Relaxed structures: In2S3

In In2S3, every In atom was replaced by Al or Ga. Each began in the structure of In2S3, and the atoms and the lattice relaxed within its symmetry.

Al2S3 (R-3c), relaxed in PBE (GPAW):
{"group": "R-3c", "cell": {"a": 6.081, "c": 16.473}, "sites": [["Al", "12c", 0, 0, 0.1514], ["S", "18e", 0, 0.3057, 0.25]]}

Ga2S3 (R-3c), relaxed in PBE (GPAW):
{"group": "R-3c", "cell": {"a": 6.225, "c": 16.846}, "sites": [["Ga", "12c", 0, 0, 0.1465], ["S", "18e", 0, 0.3007, 0.25]]}

Ga2S3 (R-3c), held on the lattice of In2S3, relaxed in PBE (GPAW):
{"group": "R-3c", "cell": {"a": 6.652, "c": 17.85}, "sites": [["Ga", "12c", 0, 0, 0.1525], ["S", "18e", 0, 0.2972, 0.75]]}
